Relaxed structures: Ni2Cu7Sn3

Hydrostatic pressure was applied to Ni2Cu7Sn3. The atoms and the lattice relaxed at each pressure.

Ni2Cu7Sn3 (P3m1), unstable to distortion according to a learned potential, relaxed in r2SCAN (VASP):
{"group": "P3m1", "cell": {"a": 4.251, "c": 10.486}, "sites": [["Cu", "1a", 0, 0, 0.1687], ["Cu", "1a", 0, 0, 0.9159], ["Cu", "1b", "1/3", "2/3", 0.256], ["Cu", "1b", "1/3", "2/3", 0.5015], ["Cu", "1b", "1/3", "2/3", 0.757], ["Cu", "1c", "2/3", "1/3", 0.5767], ["Cu", "1c", "2/3", "1/3", 0.8296], ["Ni", "1a", 0, 0, 0.4173], ["Ni", "1c", "2/3", "1/3", 0.0771], ["Sn", "1a", 0, 0, 0.663], ["Sn", "1b", "1/3", "2/3", 0.009], ["Sn", "1c", "2/3", "1/3", 0.3284]]}

Ni2Cu7Sn3 (P3m1), at 5 GPa, relaxed in r2SCAN (VASP):
{"group": "P3m1", "cell": {"a": 4.206, "c": 10.37}, "sites": [["Cu", "1a", 0, 0, 0.1682], ["Cu", "1a", 0, 0, 0.9159], ["Cu", "1b", "1/3", "2/3", 0.2555], ["Cu", "1b", "1/3", "2/3", 0.5016], ["Cu", "1b", "1/3", "2/3", 0.7565], ["Cu", "1c", "2/3", "1/3", 0.5774], ["Cu", "1c", "2/3", "1/3", 0.8296], ["Ni", "1a", 0, 0, 0.4171], ["Ni", "1c", "2/3", "1/3", 0.0778], ["Sn", "1a", 0, 0, 0.6633], ["Sn", "1b", "1/3", "2/3", 0.0083], ["Sn", "1c", "2/3", "1/3", 0.3289]]}

Ni2Cu7Sn3 (P3m1), at 5 GPa, relaxed in PBEsol (VASP):
{"group": "P3m1", "cell": {"a": 4.188, "c": 10.323}, "sites": [["Cu", "1a", 0, 0, 0.1684], ["Cu", "1a", 0, 0, 0.9162], ["Cu", "1b", "1/3", "2/3", 0.2554], ["Cu", "1b", "1/3", "2/3", 0.5015], ["Cu", "1b", "1/3", "2/3", 0.7564], ["Cu", "1c", "2/3", "1/3", 0.5772], ["Cu", "1c", "2/3", "1/3", 0.8296], ["Ni", "1a", 0, 0, 0.4173], ["Ni", "1c", "2/3", "1/3", 0.0775], ["Sn", "1a", 0, 0, 0.6635], ["Sn", "1b", "1/3", "2/3", 0.0082], ["Sn", "1c", "2/3", "1/3", 0.3287]]}

Ni2Cu7Sn3 (P3m1), at 10 GPa, relaxed in r2SCAN (VASP):
{"group": "P3m1", "cell": {"a": 4.167, "c": 10.269}, "sites": [["Cu", "1a", 0, 0, 0.1681], ["Cu", "1a", 0, 0, 0.9159], ["Cu", "1b", "1/3", "2/3", 0.2549], ["Cu", "1b", "1/3", "2/3", 0.5016], ["Cu", "1b", "1/3", "2/3", 0.7558], ["Cu", "1c", "2/3", "1/3", 0.5779], ["Cu", "1c", "2/3", "1/3", 0.8298], ["Ni", "1a", 0, 0, 0.4172], ["Ni", "1c", "2/3", "1/3", 0.0783], ["Sn", "1a", 0, 0, 0.6635], ["Sn", "1b", "1/3", "2/3", 0.0077], ["Sn", "1c", "2/3", "1/3", 0.3293]]}

Ni2Cu7Sn3 (P3m1), at 10 GPa, relaxed in PBEsol (VASP):
{"group": "P3m1", "cell": {"a": 4.15, "c": 10.224}, "sites": [["Cu", "1a", 0, 0, 0.1683], ["Cu", "1a", 0, 0, 0.9163], ["Cu", "1b", "1/3", "2/3", 0.2547], ["Cu", "1b", "1/3", "2/3", 0.5013], ["Cu", "1b", "1/3", "2/3", 0.7557], ["Cu", "1c", "2/3", "1/3", 0.5779], ["Cu", "1c", "2/3", "1/3", 0.83], ["Ni", "1a", 0, 0, 0.4173], ["Ni", "1c", "2/3", "1/3", 0.0782], ["Sn", "1a", 0, 0, 0.6637], ["Sn", "1b", "1/3", "2/3", 0.0074], ["Sn", "1c", "2/3", "1/3", 0.3292]]}

Ni2Cu7Sn3 (P3m1), at 20 GPa, relaxed in r2SCAN (VASP):
{"group": "P3m1", "cell": {"a": 4.102, "c": 10.102}, "sites": [["Cu", "1a", 0, 0, 0.168], ["Cu", "1a", 0, 0, 0.9161], ["Cu", "1b", "1/3", "2/3", 0.2541], ["Cu", "1b", "1/3", "2/3", 0.5014], ["Cu", "1b", "1/3", "2/3", 0.755], ["Cu", "1c", "2/3", "1/3", 0.5786], ["Cu", "1c", "2/3", "1/3", 0.8303], ["Ni", "1a", 0, 0, 0.4172], ["Ni", "1c", "2/3", "1/3", 0.079], ["Sn", "1a", 0, 0, 0.6638], ["Sn", "1b", "1/3", "2/3", 0.0068], ["Sn", "1c", "2/3", "1/3", 0.3297]]}

Ni2Cu7Sn3 (P3m1), at 20 GPa, relaxed in PBEsol (VASP):
{"group": "P3m1", "cell": {"a": 4.087, "c": 10.061}, "sites": [["Cu", "1a", 0, 0, 0.168], ["Cu", "1a", 0, 0, 0.9163], ["Cu", "1b", "1/3", "2/3", 0.2541], ["Cu", "1b", "1/3", "2/3", 0.5013], ["Cu", "1b", "1/3", "2/3", 0.7549], ["Cu", "1c", "2/3", "1/3", 0.5786], ["Cu", "1c", "2/3", "1/3", 0.8303], ["Ni", "1a", 0, 0, 0.4172], ["Ni", "1c", "2/3", "1/3", 0.0789], ["Sn", "1a", 0, 0, 0.664], ["Sn", "1b", "1/3", "2/3", 0.0066], ["Sn", "1c", "2/3", "1/3", 0.3297]]}
